Computed properties of BiSbTe3 (Cc)

The starting structure is that of Sb2Te3 (C2/c), with 1/2 of the Sb replaced by Bi in one ordered arrangement.

Method
PBE: plane-wave DFT (VASP), gave the structure
HSE06@PBE: hybrid DFT (GPAW), at the PBE geometry
SevenNet-l3i5: machine-learned potential, relaxed for itself

Computing times, on virtual CPUs of a shared server
Method | k-points | One run
PBE (VASP) | 4×4×3 | not given
r2SCAN (VASP) | 4×4×3 | not given
HSE06@PBE (GPAW) | 2×2×2 | 82 s on 4 CPUs
SevenNet-l3i5 | n/a | under 1 s on 1 CPU
One run is the wall time to compute the 10-atom cell from scratch, at fixed geometry with those k-points, plus any analysis of its bands, orbitals and charges, which differs between methods.

A machine-learned potential finds that this structure, once disturbed, distorts and gains at least 50 meV per atom. Spin-orbit coupling is left out of the properties listed below, though the crystal holds Bi and Te.

Structure
The crystal is monoclinic (Cc). Its primitive cell in extended XYZ format, in Å:
10
Lattice="5.8185 -4.1099 -0.0126 5.8185 4.1099 -0.0126 -2.3424 0 7.4743" pbc="T T T"
Sb 3.099 1.16 2.107
Sb 1.928 -1.16 5.844
Te 9.778 -0.391 0.399
Te 0.73 -0.324 3.365
Te -0.442 0.324 7.102
Te 8.607 0.391 4.136
Te 4.017 0.864 5.646
Te 5.189 -0.864 1.909
Bi 7.369 1.171 1.499
Bi 6.198 -1.171 5.236

Bi has 6 Te at 3.01 to 3.78 Å; Sb has 4 Te at 2.88 to 3.19 Å.

Properties
Band gap (eV): PBE gives 0.25, HSE06@PBE gives 0.51
Formation energy (eV/atom): PBE gives −0.071, SevenNet-l3i5 gives −0.086
Volume per atom (Å³): PBE gives 35.72, SevenNet-l3i5 gives 35.60
Bulk modulus (GPa): SevenNet-l3i5 gives 16

Experiment
A sample of this composition has been made, with a cell that fits R-3m (Kumar et al., 2025).

Stability
At 0 K, SevenNet-l3i5 finds a vibration that is very soft or unstable.